Relaxed structures: Al2Ga2PAs3

In Al2Ga2PAs3, every P atom was replaced by N or Sb. Each began in the structure of Al2Ga2PAs3, and the atoms and the lattice relaxed within its symmetry.

Al2Ga2NAs3 (Pm), relaxed in PBEsol (VASP):
{"group": "Pm", "cell": {"a": 5.282, "b": 3.811, "c": 7.692, "beta": 90.25}, "sites": [["Al", "1a", 0.0336, 0, 0.2945], ["Al", "1b", 0.5225, 0.5, 0.0006], ["As", "1a", 0.2422, 0, 0.9998], ["As", "1b", 0.7479, 0.5, 0.7304], ["As", "1b", 0.7517, 0.5, 0.2704], ["Ga", "1a", 0.0271, 0, 0.7083], ["Ga", "1b", 0.434, 0.5, 0.4987], ["N", "1a", 0.241, 0, 0.4974]]}

Al2Ga2SbAs3 (Pm), relaxed in PBEsol (VASP):
{"group": "Pm", "cell": {"a": 5.784, "b": 4.093, "c": 8.188, "beta": 90.08}, "sites": [["Al", "1a", 0.9892, 0, 0.7641], ["Al", "1b", 0.4911, 0.5, 0.0002], ["As", "1a", 0.25, 0, 0.0002], ["As", "1b", 0.7484, 0.5, 0.7576], ["As", "1b", 0.7509, 0.5, 0.242], ["Ga", "1a", 0.9925, 0, 0.2376], ["Ga", "1b", 0.5269, 0.5, 0.4984], ["Sb", "1a", 0.251, 0, 0.5]]}
